Relaxed structures: MoNi2

Films of MoNi2 were cut with (10-10), (11-20) or (10-11) faces. Each has the bulk's composition, and bare surfaces. The in-plane lattice was held at the bulk's, and all atoms relaxed.

MoNi2 (P6/mmm), relaxed in r2SCAN+rVV10:
{"group": "P6/mmm", "cell": {"a": 4.057, "c": 2.501}, "sites": [["Mo", "1a", 0, 0, 0], ["Ni", "2d", "1/3", "2/3", 0.5]]}

The (10-10) surface of MoNi2 (P6/mmm), 10.5 Å film, relaxed in r2SCAN:
9
Lattice="4.0688 0 0 0 2.5077 0 0 0 22.3515" pbc="T T F"
Ni 0 1.254 6.498
Mo 2.034 0 7.743
Ni 0 1.254 8.813
Ni 2.034 1.254 10.005
Mo 0 0 11.176
Ni 2.034 1.254 12.346
Ni 0 1.254 13.539
Mo 2.034 0 14.609
Ni 0 1.254 15.853

The (10-10) surface of MoNi2 (P6/mmm), 10.5 Å film, relaxed in PBEsol:
9
Lattice="4.0509 0 0 0 2.5027 0 0 0 22.3515" pbc="T T F"
Ni 0 1.251 6.518
Mo 2.025 0 7.755
Ni 0 1.251 8.825
Ni 2.025 1.251 10.01
Mo 0 0 11.176
Ni 2.025 1.251 12.341
Ni 0 1.251 13.527
Mo 2.025 0 14.596
Ni 0 1.251 15.833

The (10-10) surface of MoNi2 (P6/mmm), 10.5 Å film, relaxed in r2SCAN+rVV10:
9
Lattice="4.057 0 0 0 2.501 0 0 0 22.3515" pbc="T T F"
Ni 0 1.25 6.507
Mo 2.028 0 7.749
Ni 0 1.25 8.818
Ni 2.028 1.25 10.009
Mo 0 0 11.176
Ni 2.028 1.25 12.343
Ni 0 1.25 13.533
Mo 2.028 0 14.602
Ni 0 1.25 15.845

The (11-20) surface of MoNi2 (P6/mmm), 10.1 Å film, relaxed in r2SCAN:
15
Lattice="2.5077 0 0 0 7.0474 0 0 0 21.0986" pbc="T T F"
Ni 1.254 1.208 6.445
Ni 1.254 5.839 6.445
Mo 0 3.524 6.668
Mo 0 0 8.507
Ni 1.254 2.333 8.53
Ni 1.254 4.714 8.53
Ni 1.254 1.166 10.549
Mo 0 3.524 10.549
Ni 1.254 5.881 10.549
Mo 0 0 12.591
Ni 1.254 2.333 12.569
Ni 1.254 4.714 12.569
Mo 0 3.524 14.431
Ni 1.254 1.208 14.653
Ni 1.254 5.839 14.653

The (11-20) surface of MoNi2 (P6/mmm), 10.1 Å film, relaxed in PBEsol:
15
Lattice="2.5027 0 0 0 7.0163 0 0 0 21.0986" pbc="T T F"
Ni 1.251 1.206 6.462
Ni 1.251 5.81 6.462
Mo 0 3.508 6.683
Mo 0 0 8.513
Ni 1.251 2.323 8.541
Ni 1.251 4.693 8.541
Ni 1.251 1.16 10.549
Mo 0 3.508 10.549
Ni 1.251 5.856 10.549
Mo 0 0 12.586
Ni 1.251 2.323 12.558
Ni 1.251 4.693 12.558
Mo 0 3.508 14.415
Ni 1.251 1.206 14.636
Ni 1.251 5.81 14.636

The (11-20) surface of MoNi2 (P6/mmm), 10.1 Å film, relaxed in r2SCAN+rVV10:
15
Lattice="2.501 0 0 0 7.0269 0 0 0 21.0986" pbc="T T F"
Ni 1.25 1.203 6.453
Ni 1.25 5.824 6.453
Mo 0 3.513 6.673
Mo 0 0 8.514
Ni 1.25 2.326 8.535
Ni 1.25 4.701 8.535
Ni 1.25 1.163 10.549
Mo 0 3.513 10.549
Ni 1.25 5.864 10.549
Mo 0 0 12.585
Ni 1.25 2.326 12.564
Ni 1.25 4.701 12.564
Mo 0 3.513 14.426
Ni 1.25 1.203 14.645
Ni 1.25 5.824 14.645

The (10-11) surface of MoNi2 (P6/mmm), 10.2 Å film, relaxed in r2SCAN:
15
Lattice="4.7795 -0.0021 0 -1.7303 3.6826 0 0 0 21.8311" pbc="T T F"
Ni 3.832 1.801 6.559
Mo 1.17 0.55 6.985
Ni 1.889 3.135 7.056
Ni 0.298 2.388 8.59
Mo 2.687 1.263 8.798
Ni 0.263 0.124 9.218
Ni 1.585 2.993 10.585
Mo -0.814 1.866 10.916
Ni 1.567 0.736 11.246
Ni 2.889 3.605 12.613
Mo 0.465 2.466 13.033
Ni 2.854 1.341 13.241
Ni 1.263 0.593 14.775
Mo 1.982 3.179 14.846
Ni -0.68 1.928 15.272

The (10-11) surface of MoNi2 (P6/mmm), 10.2 Å film, relaxed in PBEsol:
15
Lattice="4.7616 -0.0006 0 -1.7226 3.6664 0 0 0 21.8311" pbc="T T F"
Ni 3.792 1.782 6.56
Mo 1.165 0.547 6.991
Ni 1.882 3.122 7.071
Ni 0.286 2.372 8.584
Mo 2.67 1.255 8.811
Ni 0.26 0.122 9.228
Ni 1.576 2.978 10.58
Mo -0.81 1.857 10.916
Ni 1.566 0.736 11.251
Ni 2.881 3.592 12.603
Mo 0.471 2.459 13.02
Ni 2.856 1.342 13.248
Ni 1.26 0.592 14.76
Mo 1.977 3.167 14.84
Ni -0.65 1.932 15.271

The (10-11) surface of MoNi2 (P6/mmm), 10.2 Å film, relaxed in r2SCAN+rVV10:
15
Lattice="4.7659 -0.002 0 -1.7252 3.6719 0 0 0 21.8311" pbc="T T F"
Ni 3.82 1.795 6.565
Mo 1.172 0.551 6.986
Ni 1.886 3.127 7.067
Ni 0.297 2.381 8.596
Mo 2.678 1.258 8.806
Ni 0.261 0.123 9.221
Ni 1.581 2.984 10.587
Mo -0.811 1.86 10.916
Ni 1.562 0.734 11.244
Ni 2.882 3.595 12.61
Mo 0.465 2.46 13.025
Ni 2.846 1.337 13.235
Ni 1.258 0.591 14.764
Mo 1.971 3.168 14.845
Ni -0.677 1.923 15.266
